Relaxed structures: KTaO3

Films of KTaO3 were cut with (001), (010) or (110) faces. Each has the bulk's composition, and bare surfaces. Indices refer to the conventional cell of the ordered crystal (C2/c). The in-plane lattice was held at the bulk's, and all atoms relaxed.

The (001) surface of KTaO3 (C2/c), 10.5 Å film, relaxed in HSE06:
40
Lattice="7.8969 -0.0333 0 -0.66 7.8694 0 0 0 22.836" pbc="T T F"
O 3.846 5.781 6.389
O 2.815 3.119 6.515
O -0.09 2.147 6.813
K 4.888 0.447 6.9
K 0.196 5.69 7.25
O 2.001 0.223 7.542
Ta 1.558 1.979 7.463
Ta 3.941 4.409 7.492
O 5.678 4.704 8.315
O 4.04 2.456 8.763
O 2.969 4.926 9.006
O 5.245 7.437 9.119
O 1.355 2.709 9.232
K 6.662 2.248 9.702
Ta 5.502 5.868 9.943
K 1.83 7.142 10.073
Ta 3.043 3.097 10.189
O 7.187 5.95 10.521
O 4.739 3.924 10.964
O 2.802 1.615 11.345
O 4.257 6.386 11.491
O 2.32 4.077 11.872
O -0.128 2.051 12.315
Ta 4.016 4.904 12.647
K 5.229 0.858 12.763
Ta 1.557 2.133 12.893
K 0.396 5.753 13.134
O 5.703 5.291 13.604
O 1.814 0.564 13.717
O 4.09 3.074 13.83
O 3.019 5.544 14.073
O 1.38 3.297 14.521
Ta 3.118 3.591 15.344
O 5.058 7.778 15.294
Ta 5.501 6.021 15.373
K 6.863 2.311 15.586
K 2.17 7.553 15.936
O 7.149 5.854 16.023
O 4.244 4.881 16.321
O 3.213 2.219 16.447

The (001) surface of KTaO3 (C2/c), 10.5 Å film, relaxed in PBEsol:
40
Lattice="7.8214 -0.0001 0 -0.6209 7.7967 0 0 0 22.836" pbc="T T F"
O 3.877 5.751 6.4
O 2.822 3.097 6.51
O -0.069 2.127 6.839
K 4.839 0.456 6.903
K 0.262 5.594 7.324
Ta 1.583 1.968 7.502
Ta 3.95 4.37 7.508
O 2.011 0.199 7.591
O 5.695 4.635 8.335
O 4.008 2.412 8.76
O 2.974 4.911 9.018
O 5.245 7.391 9.089
O 1.328 2.711 9.266
K 6.604 2.224 9.689
Ta 5.488 5.823 9.939
K 1.847 7.083 10.09
Ta 3.026 3.073 10.205
O 7.174 5.928 10.54
O 4.733 3.884 10.968
O 2.793 1.59 11.368
O 4.232 6.369 11.468
O 2.292 4.075 11.868
O -0.149 2.031 12.296
Ta 3.998 4.886 12.631
K 5.177 0.876 12.746
Ta 1.537 2.135 12.897
K 0.421 5.735 13.147
O 5.697 5.248 13.57
O 1.78 0.568 13.747
O 4.051 3.048 13.818
O 3.017 5.547 14.076
O 1.329 3.324 14.501
O 5.014 7.76 15.245
Ta 3.074 3.589 15.328
Ta 5.442 5.991 15.334
K 6.762 2.365 15.512
K 2.185 7.503 15.933
O 7.093 5.831 15.997
O 4.203 4.862 16.326
O 3.148 2.208 16.436

The (001) surface of KTaO3 (C2/c), 10.5 Å film, relaxed in r2SCAN:
40
Lattice="7.8405 0.0118 0 -0.6106 7.8167 0 0 0 22.836" pbc="T T F"
O 3.832 5.78 6.39
O 2.77 3.123 6.522
K 4.891 0.494 6.887
O -0.122 2.084 6.866
K 0.322 5.572 7.404
Ta 1.545 1.959 7.496
Ta 3.929 4.399 7.486
O 2.015 0.208 7.598
O 5.675 4.676 8.311
O 4.013 2.435 8.756
O 2.963 4.924 9.007
O 5.247 7.423 9.111
O 1.331 2.722 9.255
K 6.609 2.243 9.699
Ta 5.505 5.847 9.931
K 1.873 7.11 10.111
Ta 3.035 3.091 10.194
O 7.2 5.932 10.503
O 4.741 3.902 10.96
O 2.796 1.613 11.359
O 4.258 6.378 11.477
O 2.313 4.089 11.876
O -0.146 2.059 12.333
Ta 4.019 4.9 12.642
K 5.181 0.881 12.725
Ta 1.549 2.144 12.905
K 0.445 5.748 13.137
O 5.723 5.269 13.581
O 1.807 0.568 13.725
O 4.091 3.067 13.829
O 3.041 5.556 14.08
O 1.379 3.315 14.525
O 5.039 7.783 15.238
Ta 3.125 3.592 15.35
Ta 5.509 6.032 15.34
K 6.732 2.419 15.432
K 2.163 7.497 15.949
O 7.176 5.907 15.97
O 4.284 4.868 16.314
O 3.222 2.211 16.446

The (010) surface of KTaO3 (C2/c), 10.6 Å film, relaxed in HSE06:
40
Lattice="5.2588 0.0043 0 -0.1662 11.6466 0 0 0 22.2078" pbc="T T F"
O 2.053 4.569 5.708
O 0.41 7.08 5.708
K 3.901 2.592 6.428
K 3.821 9.061 6.428
Ta 1.232 5.824 6.654
O 1.962 1.271 7.325
O 0.502 10.377 7.325
O -0.057 4.988 7.853
O 2.52 6.66 7.853
Ta 1.315 0.001 8.394
O 4.905 1.04 8.938
Ta 3.861 5.827 8.95
O 2.817 10.613 8.938
K 0.884 3.228 9.873
K 1.58 8.421 9.873
O 3.189 4.519 9.957
O 4.533 7.134 9.957
Ta 3.944 0.003 10.201
O 2.247 1.023 10.404
O 0.216 10.626 10.404
O 4.877 1.025 11.804
O 2.845 10.628 11.804
Ta 1.315 0.001 12.007
K 3.513 3.23 12.335
O 0.559 4.516 12.25
O 1.904 7.132 12.25
K 4.209 8.423 12.335
O 2.276 1.038 13.27
Ta 1.232 5.824 13.258
O 0.187 10.611 13.27
Ta 3.944 0.003 13.814
O 2.572 4.991 14.354
O 5.15 6.663 14.354
O 4.591 1.274 14.883
O 3.131 10.38 14.883
Ta 3.861 5.827 15.554
K 1.272 2.59 15.78
K 1.192 9.059 15.78
O 4.683 4.571 16.5
O 3.039 7.082 16.5

The (010) surface of KTaO3 (C2/c), 10.6 Å film, relaxed in PBEsol:
40
Lattice="5.2367 0 0 -0.175 11.4905 0 0 0 22.2078" pbc="T T F"
O 2.084 4.518 5.759
O 0.359 6.972 5.759
K 3.921 2.568 6.488
K 3.759 8.922 6.488
Ta 1.222 5.745 6.72
O 1.969 1.267 7.323
O 0.474 10.224 7.323
O -0.062 4.848 7.883
O 2.505 6.642 7.883
Ta 1.309 0 8.403
O 4.883 1.049 8.932
Ta 3.84 5.745 8.943
O 2.797 10.442 8.932
K 0.853 3.192 9.906
K 1.591 8.299 9.906
O 3.128 4.462 9.969
O 4.552 7.029 9.969
Ta 3.928 0 10.2
O 2.235 1.03 10.406
O 0.208 10.46 10.406
O 4.853 1.03 11.802
O 2.827 10.46 11.802
Ta 1.309 0 12.008
O 0.509 4.462 12.239
O 1.934 7.029 12.239
K 3.471 3.192 12.302
K 4.209 8.299 12.302
O 2.264 1.049 13.276
Ta 1.222 5.745 13.264
O 0.179 10.442 13.276
Ta 3.928 0 13.805
O 2.556 4.848 14.325
O 5.124 6.642 14.325
O 4.588 1.267 14.885
O 3.092 10.224 14.885
Ta 3.84 5.745 15.487
K 1.302 2.568 15.72
K 1.141 8.922 15.72
O 4.703 4.518 16.449
O 2.977 6.972 16.449

The (010) surface of KTaO3 (C2/c), 10.6 Å film, relaxed in r2SCAN:
40
Lattice="5.2473 -0.0011 0 -0.1778 11.5025 0 0 0 22.2078" pbc="T T F"
O 2.077 4.515 5.733
O 0.369 6.987 5.733
K 3.98 2.549 6.482
K 3.713 8.952 6.482
Ta 1.223 5.751 6.684
O 1.962 1.272 7.311
O 0.484 10.23 7.311
O -0.063 4.874 7.864
O 2.509 6.628 7.864
Ta 1.312 0 8.384
O 4.891 1.038 8.924
Ta 3.847 5.75 8.935
O 2.802 10.463 8.924
K 0.841 3.201 9.905
K 1.605 8.301 9.905
O 3.146 4.459 9.955
O 4.547 7.041 9.955
Ta 3.935 -0.001 10.198
O 2.244 1.028 10.407
O 0.202 10.473 10.407
O 4.868 1.028 11.801
O 2.826 10.473 11.801
Ta 1.312 0 12.01
K 3.465 3.2 12.303
O 0.522 4.46 12.253
O 1.924 7.042 12.253
K 4.229 8.301 12.303
O 2.267 1.038 13.284
Ta 1.223 5.751 13.273
O 0.179 10.463 13.284
Ta 3.935 -0.001 13.824
O 2.561 4.874 14.343
O 5.132 6.627 14.343
O 4.585 1.271 14.897
O 3.108 10.23 14.897
Ta 3.847 5.75 15.524
K 1.356 2.55 15.726
K 1.09 8.952 15.726
O 4.701 4.514 16.475
O 2.993 6.986 16.475

The (110) surface of KTaO3 (C2/c), 7.8 Å film, relaxed in HSE06:
20
Lattice="5.2588 0.0032 0 -0.0831 7.8966 0 0 0 20.3322" pbc="T T F"
O 1.989 2.272 6.574
K 1.175 4.741 6.594
O 4.909 3.005 7.863
O 0.769 0.081 7.998
Ta 1.289 1.803 8.132
K 3.657 6.931 8.818
O 2.29 4.038 8.959
O 2.95 1.466 9.24
Ta 3.929 3.094 9.468
O 4.843 4.871 10.094
O 0.42 2.403 10.239
Ta 1.335 4.18 10.864
O 2.313 5.808 11.092
O 2.973 3.236 11.373
K 1.606 0.343 11.515
Ta 3.974 5.471 12.2
O 4.494 7.193 12.334
O 0.354 4.269 12.469
K 4.088 2.532 13.738
O 3.274 5.002 13.758

The (110) surface of KTaO3 (C2/c), 7.8 Å film, relaxed in PBEsol:
20
Lattice="5.2367 0 0 -0.0875 7.8209 0 0 0 20.3322" pbc="T T F"
O 2.006 2.249 6.594
K 1.164 4.695 6.639
O 4.884 2.961 7.852
O 0.763 0.034 7.982
Ta 1.281 1.765 8.146
K 3.626 6.843 8.811
O 2.273 4.009 8.954
O 2.931 1.417 9.263
Ta 3.909 3.056 9.467
O 4.815 4.837 10.089
O 0.422 2.364 10.243
Ta 1.328 4.145 10.865
O 2.305 5.784 11.069
O 2.964 3.192 11.378
K 1.611 0.358 11.521
Ta 3.955 5.436 12.186
O 4.474 7.167 12.35
O 0.353 4.24 12.48
K 4.073 2.506 13.693
O 3.231 4.952 13.739

The (110) surface of KTaO3 (C2/c), 7.8 Å film, relaxed in r2SCAN:
20
Lattice="5.2473 -0.0008 0 -0.0889 7.84 0 0 0 20.3322" pbc="T T F"
O 1.998 2.243 6.582
K 1.138 4.751 6.656
O 4.889 2.951 7.855
O 0.772 0.023 7.975
Ta 1.279 1.756 8.128
K 3.601 6.842 8.797
O 2.285 4.019 8.956
O 2.932 1.426 9.25
Ta 3.916 3.057 9.469
O 4.831 4.845 10.084
O 0.415 2.373 10.249
Ta 1.33 4.161 10.863
O 2.315 5.792 11.082
O 2.962 3.199 11.376
K 1.645 0.376 11.535
Ta 3.967 5.462 12.204
O 4.474 7.195 12.357
O 0.357 4.267 12.477
K 4.108 2.467 13.676
O 3.248 4.975 13.75
